Relaxed structures: PdAuAl4

Hydrostatic pressure was applied to PdAuAl4. The atoms and the lattice relaxed at each pressure.

PdAuAl4 (R-3m), at 2.5 GPa, relaxed in PBE (VASP):
{"group": "R-3m", "cell": {"a": 4.205, "c": 20.732}, "sites": [["Al", "6c", 0, 0, 0.1216], ["Al", "6c", 0, 0, 0.3725], ["Au", "3b", 0, 0, 0.5], ["Pd", "3a", 0, 0, 0]]}

PdAuAl4 (R-3m), at 5 GPa, relaxed in PBE (VASP):
{"group": "R-3m", "cell": {"a": 4.176, "c": 20.598}, "sites": [["Al", "6c", 0, 0, 0.1217], ["Al", "6c", 0, 0, 0.3726], ["Au", "3b", 0, 0, 0.5], ["Pd", "3a", 0, 0, 0]]}

PdAuAl4 (R-3m), at 7.5 GPa, relaxed in PBE (VASP):
{"group": "R-3m", "cell": {"a": 4.15, "c": 20.475}, "sites": [["Al", "6c", 0, 0, 0.1217], ["Al", "6c", 0, 0, 0.3727], ["Au", "3b", 0, 0, 0.5], ["Pd", "3a", 0, 0, 0]]}

PdAuAl4 (R-3m), at 10 GPa, relaxed in PBE (VASP):
{"group": "R-3m", "cell": {"a": 4.126, "c": 20.363}, "sites": [["Al", "6c", 0, 0, 0.1217], ["Al", "6c", 0, 0, 0.3727], ["Au", "3b", 0, 0, 0.5], ["Pd", "3a", 0, 0, 0]]}
